Relaxed structures: Cd4ZnS3Se2

In Cd4ZnS3Se2, a fraction x of the Cd atoms was replaced by Mg. Every composition used one cell of 10 atoms with 4 of these sites, and the atoms and the lattice relaxed.

Cd4ZnS3Se2 (Cm), relaxed in PBEsol:
{"group": "Cm", "cell": {"a": 13.71, "b": 4.101, "c": 10.113, "beta": 119.54}, "sites": [["Cd", "2a", 0.0091, 0, 0.0057], ["Cd", "2a", 0.104, 0.5, 0.4099], ["Cd", "2a", 0.1996, 0, 0.813], ["Cd", "2a", 0.3974, 0, 0.5781], ["S", "2a", 0.1026, 0.5, 0.6579], ["S", "2a", 0.2121, 0, 0.071], ["S", "2a", 0.2947, 0.5, 0.4284], ["Se", "2a", 0.3996, 0, 0.8391], ["Se", "2a", 0.4877, 0.5, 0.2493], ["Zn", "2a", 0.2933, 0.5, 0.1975]]}

MgCd3ZnS3Se2 (Cm), relaxed in PBEsol:
{"group": "Cm", "cell": {"a": 13.632, "b": 4.087, "c": 10.06, "beta": 119.63}, "sites": [["Cd", "2a", 0.1018, 0.5, 0.4062], ["Cd", "2a", 0.2019, 0, 0.8145], ["Cd", "2a", 0.3982, 0, 0.5818], ["Mg", "2a", 0.0088, 0, 0.0043], ["S", "2a", 0.1039, 0.5, 0.6574], ["S", "2a", 0.2075, 0, 0.0698], ["S", "2a", 0.2953, 0.5, 0.43], ["Se", "2a", 0.4051, 0, 0.8471], ["Se", "2a", 0.4856, 0.5, 0.242], ["Zn", "2a", 0.292, 0.5, 0.1969]]}

MgCd3ZnS3Se2 (Cm), relaxed in r2SCAN:
{"group": "Cm", "cell": {"a": 13.721, "b": 4.116, "c": 10.135, "beta": 119.62}, "sites": [["Cd", "2a", 0.1015, 0.5, 0.4175], ["Cd", "2a", 0.2971, 0.5, 0.1846], ["Cd", "2a", 0.399, 0, 0.5949], ["Mg", "2a", 0.4916, 0.5, 0.9958], ["S", "2a", 0.2046, 0, 0.5702], ["S", "2a", 0.2938, 0.5, 0.9302], ["S", "2a", 0.3955, 0, 0.3427], ["Se", "2a", 0.0152, 0, 0.7599], ["Se", "2a", 0.0933, 0.5, 0.151], ["Zn", "2a", 0.2082, 0, 0.8032]]}

Mg2Cd2ZnS3Se2 (Cm), relaxed in PBEsol:
{"group": "Cm", "cell": {"a": 13.539, "b": 4.064, "c": 10.013, "beta": 119.68}, "sites": [["Cd", "2a", 0.1044, 0.5, 0.4091], ["Cd", "2a", 0.2009, 0, 0.8139], ["Mg", "2a", 0.0067, 0, 0.0008], ["Mg", "2a", 0.3976, 0, 0.5797], ["S", "2a", 0.0988, 0.5, 0.6562], ["S", "2a", 0.2077, 0, 0.0712], ["S", "2a", 0.3008, 0.5, 0.4377], ["Se", "2a", 0.403, 0, 0.8393], ["Se", "2a", 0.487, 0.5, 0.2419], ["Zn", "2a", 0.2931, 0.5, 0.2002]]}

Mg2Cd2ZnS3Se2 (Cm), relaxed in r2SCAN:
{"group": "Cm", "cell": {"a": 13.625, "b": 4.086, "c": 10.077, "beta": 119.81}, "sites": [["Cd", "2a", 0.1044, 0.5, 0.4081], ["Cd", "2a", 0.2012, 0, 0.8144], ["Mg", "2a", 0.0061, 0, 0.9999], ["Mg", "2a", 0.3981, 0, 0.581], ["S", "2a", 0.0979, 0.5, 0.6551], ["S", "2a", 0.2064, 0, 0.0715], ["S", "2a", 0.3024, 0.5, 0.4396], ["Se", "2a", 0.4038, 0, 0.8397], ["Se", "2a", 0.4863, 0.5, 0.2395], ["Zn", "2a", 0.2933, 0.5, 0.2011]]}

Mg3CdZnS3Se2 (Cm), relaxed in PBEsol:
{"group": "Cm", "cell": {"a": 13.481, "b": 4.044, "c": 9.948, "beta": 119.7}, "sites": [["Cd", "2a", 0.3987, 0, 0.5823], ["Mg", "2a", 0.0091, 0, 0.0076], ["Mg", "2a", 0.1033, 0.5, 0.4107], ["Mg", "2a", 0.1983, 0, 0.8086], ["S", "2a", 0.107, 0.5, 0.6587], ["S", "2a", 0.2071, 0, 0.0615], ["S", "2a", 0.2911, 0.5, 0.4269], ["Se", "2a", 0.4007, 0, 0.8473], ["Se", "2a", 0.4918, 0.5, 0.2524], ["Zn", "2a", 0.2928, 0.5, 0.194]]}

Mg3CdZnS3Se2 (Cm), relaxed in r2SCAN:
{"group": "Cm", "cell": {"a": 13.531, "b": 4.064, "c": 9.976, "beta": 119.57}, "sites": [["Cd", "2a", 0.399, 0, 0.5832], ["Mg", "2a", 0.0089, 0, 0.008], ["Mg", "2a", 0.1026, 0.5, 0.4099], ["Mg", "2a", 0.1989, 0, 0.8079], ["S", "2a", 0.1082, 0.5, 0.6587], ["S", "2a", 0.2058, 0, 0.0594], ["S", "2a", 0.29, 0.5, 0.4265], ["Se", "2a", 0.4016, 0, 0.8498], ["Se", "2a", 0.4923, 0.5, 0.2532], ["Zn", "2a", 0.2926, 0.5, 0.1934]]}

Mg4ZnS3Se2 (Cm), relaxed in PBEsol:
{"group": "Cm", "cell": {"a": 13.431, "b": 4.019, "c": 9.894, "beta": 119.83}, "sites": [["Mg", "2a", 0.0069, 0, 0.0039], ["Mg", "2a", 0.106, 0.5, 0.413], ["Mg", "2a", 0.1978, 0, 0.8083], ["Mg", "2a", 0.3987, 0, 0.5803], ["S", "2a", 0.102, 0.5, 0.6574], ["S", "2a", 0.207, 0, 0.063], ["S", "2a", 0.2966, 0.5, 0.4355], ["Se", "2a", 0.3985, 0, 0.839], ["Se", "2a", 0.4927, 0.5, 0.2521], ["Zn", "2a", 0.2937, 0.5, 0.1977]]}

Mg4ZnS3Se2 (Cm), relaxed in r2SCAN:
{"group": "Cm", "cell": {"a": 13.458, "b": 4.035, "c": 9.916, "beta": 119.8}, "sites": [["Mg", "2a", 0.0064, 0, 0.0034], ["Mg", "2a", 0.1059, 0.5, 0.4125], ["Mg", "2a", 0.1974, 0, 0.8071], ["Mg", "2a", 0.3988, 0, 0.5816], ["S", "2a", 0.1017, 0.5, 0.6567], ["S", "2a", 0.2061, 0, 0.0614], ["S", "2a", 0.2972, 0.5, 0.437], ["Se", "2a", 0.3986, 0, 0.84], ["Se", "2a", 0.4939, 0.5, 0.2524], ["Zn", "2a", 0.2941, 0.5, 0.1979]]}
